Tetragonal La2Ag2Mn3O10 from first principles

The starting structure is that of Na2La2Ti3O10 (I4/mmm), with Ti replaced by Mn, and Na replaced by Ag.

VASP relaxed the atoms and the lattice in PBE+U, with PBE PAW potentials (O, Mn_pv, Ag, La), a 520 eV cutoff, Gaussian smearing of 0.05 eV, U = 3.9 eV on Mn d and 6×6×6 k-points along the computed cell's own vectors. r2SCAN was run once at that geometry, with no U, from the same starting spins. The spins are collinear and spin–orbit coupling is left out, so no moment has an orbital part. An atom's moment is the part within a sphere round it, so the atoms' moments needn't add up to the cell's. In a test, such moments on V to Ni lay typically 0.2 to 0.4 μB from measured ordered moments. In a test, a search of spin orders like the one below ended with antiparallel spins for three in four known antiferromagnets, and with parallel ones for seven in eight ferromagnets.

Computing times, on virtual CPUs of a shared server
Method | k-points | Work | Runs | Total CPU time
PBE+U (VASP) | 6×6×6 | 1 cell of 17 atoms, relaxed | 6 | 6.8 h
r2SCAN (VASP) | 6×6×6 | 1 cell of 17 atoms, fixed geometry | 1 | 96 min
A total includes any relaxation, mostly from another method's geometry, and further runs for band edges, spin states, other properties or references, whose cells and meshes can differ.

A machine-learned potential finds that the relaxed structure, once disturbed, distorts and gains about 25 meV per atom or more. In a metal, r2SCAN tends to overstate moments. The PBE+U formation energy is against the pure elements, each relaxed by the same method but with no U on Mn. It includes the fitted corrections of Wang et al. (2021) that the Materials Project uses: −0.687 eV for each O and −1.668 eV for each Mn. In a test on known compounds, such values lay typically 0.05 eV per atom from measured enthalpies, and over 0.18 in one case of ten. It doesn't show whether the crystal is stable against other compounds.

The crystal is tetragonal (I4/mmm). Its 17-atom cell in POSCAR format:
La2Ag2Mn3O10
1.0
0 -3.8176 0
-3.8176 0 0
1.9088 -1.9088 -14.1784
O Mn Ag La
10 3 2 2
Direct
0.3676 0.1324 0.2649
0.8676 0.6324 0.2649
0.6324 0.8676 0.7351
0.1324 0.3676 0.7351
0.7916 0.2084 0.4168
0.2084 0.7916 0.5833
0.5 0 0
0.0679 0.9321 0.8642
0.9321 0.0679 0.1358
0 0.5 0
0.8559 0.1441 0.2882
0.1441 0.8559 0.7118
0 0 0
0.7118 0.2882 0.5764
0.2882 0.7118 0.4236
0.5725 0.4275 0.8551
0.4275 0.5725 0.1449

Spin moments in μB, in the same order of atoms:
PBE+U: −0.07 −0.07 −0.07 −0.07 −0.20 −0.20 −0.04 −0.05 −0.05 −0.04 3.26 3.26 3.35 −0.10 −0.10 0.02 0.02
r2SCAN: 0.00 0.00 0.00 0.00 −0.06 −0.06 0.03 0.00 0.00 0.03 2.92 2.92 3.05 −0.06 −0.06 0.02 0.02

Net spin moment of the 17-atom cell: PBE+U gives 9.00 μB, r2SCAN gives 9.00 μB
Formation energy: PBE+U gives −2.128 eV/atom
Volume: PBE+U gives 12.16 Å³ per atom

In PBE+U the state given has parallel spins, and no gap or one of under 0.1 eV. Its spins started with sizes of 5 μB on Mn. The crystal was first relaxed from a start with parallel spins, and two other patterns of signs were then tried at that geometry. The first state is the one given. The nearest other had antiparallel spins that don't cancel, with a net moment of 2.39 μB for this cell, and lay 15 meV per atom of Mn above it. An order that wasn't tried may lie lower. The relaxation kept the symmetry of the atoms and their starting spins. Any distortions of under 0.02 Å were then averaged out.